KRhO2 (Fd-3m)

KRhO2 was modelled from LiRhO2 (Fd-3m) by replacing Li by K.

Method
We optimised the atoms and lattice with plane-wave r2SCAN in VASP, keeping the symmetry. We then ran the hybrid HSE06 (VASP) on the result. For comparison we relaxed it with PBEsol (VASP).

Computing times, on virtual CPUs of a shared Intel Xeon server
Method | k-points | One run
r2SCAN (VASP) | 5×5×5 | not given
PBEsol (VASP) | 5×5×5 | not given
TPSS (VASP) | 5×5×5 | not given
TASK (VASP) | 5×5×5 | not given
DD-r2SCANH (VASP) | 3×3×3 | not given
HSE06 (VASP) | 3×3×3 | not given
PBEsol+DMFT (w2dynamics) | 8×8×8 | 6.9 min on 8 CPUs
One run is the wall time to compute the 16-atom cell from scratch, at fixed geometry with those k-points, plus any analysis of its bands, orbitals and charges, which differs between methods. One run of DD-r2SCANH (VASP) leaves out the run for its permittivity. DMFT's k-points and times are for primitive cells, which can have fewer atoms, and one run covers its bands and all the iterations of its loop.

For the thermal conductivity, force constants were fitted to randomly displaced supercells, with k-meshes of their own, for the phonons' Boltzmann equation with three-phonon, four-phonon and isotope scattering. The crystal is perfect, ordered and at its 0 K volume, and conduction and scattering by electrons are left out. With r2SCAN or PBEsol, half of about 90 measured crystals came within a fifth and nine in ten within a factor of 2, not counting the softest and most anharmonic, for which no value is given. Where no program gave Born charges under r2SCAN, PBEsol's were used, which in eleven tests changed a value by up to 4%. A learned potential lacks long-range dipole forces, and is typically 10 to 25% from DFT.

Structure
Cubic, Fd-3m (No. 227, origin choice 1), with a = 9.251 Å
K 16c (0.125, 0.125, 0.125)
O 32e (0.100, 0.100, 0.400)
Rh 16d (0.125, 0.125, 0.625)

K has 6 O at 2.57 Å; Rh has 6 O at 2.11 Å.

Properties
Property | r2SCAN | HSE06 | PBEsol
Band gap (eV) | 1.77 | 3.26 | 1.38
Formation energy (eV/atom) | −1.259 | n/a | −1.121
Volume per atom (Å³) | 12.37 | n/a | 12.13
Mean lattice thermal conductivity at 300 K (W/(m K)) | 20.7 | n/a | 21.8
Mean static permittivity | n/a | n/a | 10.8
Bulk modulus (GPa) | n/a | n/a | 146

In r2SCAN the gap is nearly direct; the valence edge is mainly Rh d and O p. Dynamical mean-field theory (PBEsol+DMFT in w2dynamics; U = 4.5 eV and J = 0.67 eV on Rh d; a static U of 8 eV on O p) describes the paramagnet at 600 K. Such results depend on U and J, and a gap is typically 0.6 eV off. The paramagnet is an insulator, whose states are 80% Rh d just below the gap and 76% just above. It has a gap of about 2.0 eV and no large unscreened d moment.

Stability
At 0 K, r2SCAN finds no imaginary vibration at the zone centre.